Relaxed structures: SrCoHgGa2

In SrCoHgGa2, every Co atom was replaced by Mn, Fe, Ni or Rh. Each began in the structure of SrCoHgGa2, and the atoms and the lattice relaxed within its symmetry.

SrCoHgGa2 (P4/mmm), unstable to distortion according to a learned potential, relaxed in vdW-DF3-opt2 (Quantum ESPRESSO):
{"group": "P4/mmm", "cell": {"a": 4.588, "c": 5.058}, "sites": [["Co", "1d", 0.5, 0.5, 0.5], ["Ga", "2e", 0, 0.5, 0.5], ["Hg", "1c", 0.5, 0.5, 0], ["Sr", "1a", 0, 0, 0]]}

SrMnHgGa2 (P4/mmm), spin-polarized, relaxed in PBEsol (VASP):
{"group": "P4/mmm", "cell": {"a": 4.645, "c": 5.053}, "sites": [["Ga", "2e", 0, 0.5, 0.5], ["Hg", "1c", 0.5, 0.5, 0], ["Mn", "1d", 0.5, 0.5, 0.5], ["Sr", "1a", 0, 0, 0]]}

SrFeHgGa2 (P4/mmm), not the ground state, relaxed in PBEsol (VASP) (doubtful):
{"group": "P4/mmm", "cell": {"a": 4.583, "c": 5.047}, "sites": [["Fe", "1d", 0.5, 0.5, 0.5], ["Ga", "2e", 0, 0.5, 0.5], ["Hg", "1c", 0.5, 0.5, 0], ["Sr", "1a", 0, 0, 0]]}

SrNiHgGa2 (P4/mmm), unstable to distortion according to a learned potential, relaxed in PBEsol (VASP):
{"group": "P4/mmm", "cell": {"a": 4.604, "c": 5.007}, "sites": [["Ga", "2e", 0, 0.5, 0.5], ["Hg", "1c", 0.5, 0.5, 0], ["Ni", "1d", 0.5, 0.5, 0.5], ["Sr", "1a", 0, 0, 0]]}

SrRhHgGa2 (P4/mmm), unstable to distortion according to a learned potential, relaxed in PBEsol (VASP):
{"group": "P4/mmm", "cell": {"a": 4.733, "c": 5.224}, "sites": [["Ga", "2e", 0, 0.5, 0.5], ["Hg", "1c", 0.5, 0.5, 0], ["Rh", "1d", 0.5, 0.5, 0.5], ["Sr", "1a", 0, 0, 0]]}

SrRhHgGa2 (P4/mmm), unstable to distortion according to a learned potential, relaxed in LDA (GPAW):
{"group": "P4/mmm", "cell": {"a": 4.679, "c": 5.173}, "sites": [["Ga", "2e", 0, 0.5, 0.5], ["Hg", "1c", 0.5, 0.5, 0], ["Rh", "1d", 0.5, 0.5, 0.5], ["Sr", "1a", 0, 0, 0]]}

SrRhHgGa2 (P4/mmm), unstable to distortion according to a learned potential, relaxed in vdW-DF3-opt2 (Quantum ESPRESSO):
{"group": "P4/mmm", "cell": {"a": 4.759, "c": 5.261}, "sites": [["Ga", "2e", 0, 0.5, 0.5], ["Hg", "1c", 0.5, 0.5, 0], ["Rh", "1d", 0.5, 0.5, 0.5], ["Sr", "1a", 0, 0, 0]]}

SrRhHgGa2 (P4/mmm), held on the lattice of SrCoHgGa2, relaxed in r2SCAN (VASP):
{"group": "P4/mmm", "cell": {"a": 4.59, "c": 5.075}, "sites": [["Ga", "2e", 0, 0.5, 0.5], ["Hg", "1c", 0.5, 0.5, 0], ["Rh", "1d", 0.5, 0.5, 0.5], ["Sr", "1a", 0, 0, 0]]}

SrRhHgGa2 (P4/mmm), held on the lattice of SrCoHgGa2, relaxed in PBEsol (VASP):
{"group": "P4/mmm", "cell": {"a": 4.565, "c": 5.025}, "sites": [["Ga", "2e", 0, 0.5, 0.5], ["Hg", "1c", 0.5, 0.5, 0], ["Rh", "1d", 0.5, 0.5, 0.5], ["Sr", "1a", 0, 0, 0]]}
